Computed properties of WNb2ReS8 (Pmm2)

This crystal was derived from WMo2ReS8 (Pmm2; itself made from MoS2 by substitution) by replacing Mo by Nb.

How was it computed?
Structure relaxed by r2SCAN+D3(BJ) in the program VASP.

Computing times, on virtual CPUs of a shared Intel Xeon server
Method | k-points | One run
r2SCAN+D3(BJ) (VASP) | 10×3×6 | not given
r2SCAN+D3(BJ) (GPAW) | 10×3×6 | 3.8 min on 8 CPUs
r2SCAN+rVV10 (VASP) | 10×3×6 | not given
One run is the wall time to compute the 12-atom cell from scratch, at fixed geometry with those k-points, plus any analysis of its bands, orbitals and charges, which differs between methods.

The formation energy's elemental references include the S8 molecule. The density of states is a broadened average over interpolated bands, and can be 20% or more from the value at the Fermi level itself.

What does the calculation predict?
Property | r2SCAN+D3(BJ)
Formation energy (eV/atom) | −1.099
Volume per atom (Å³) | 18.39
Density of states within 0.4 eV of E_F (states/eV per atom) | 0.25

It has no band gap in r2SCAN+D3(BJ), and the states at the Fermi level are mainly Nb d, W d and S p. The tight-binding model GFN1-xTB disagrees on the volume per atom, giving 16.09 Å³.

Where are the atoms?
{"space_group": "Pmm2 (No. 25)", "abc_angstrom": [3.225, 12.228, 5.596], "angles": [90, 90, 90], "sites": [["S", "2h", 0.5, 0.3748, 0.826], ["S", "2h", 0.5, 0.1287, 0.162], ["S", "2g", 0, 0.3715, 0.3416], ["S", "2g", 0, 0.1256, 0.6718], ["Nb", "1d", 0.5, 0.5, 0.1667], ["Nb", "1a", 0, 0, 0.3285], ["W", "1c", 0.5, 0, 0.8378], ["Re", "1b", 0, 0.5, 0.6642]]}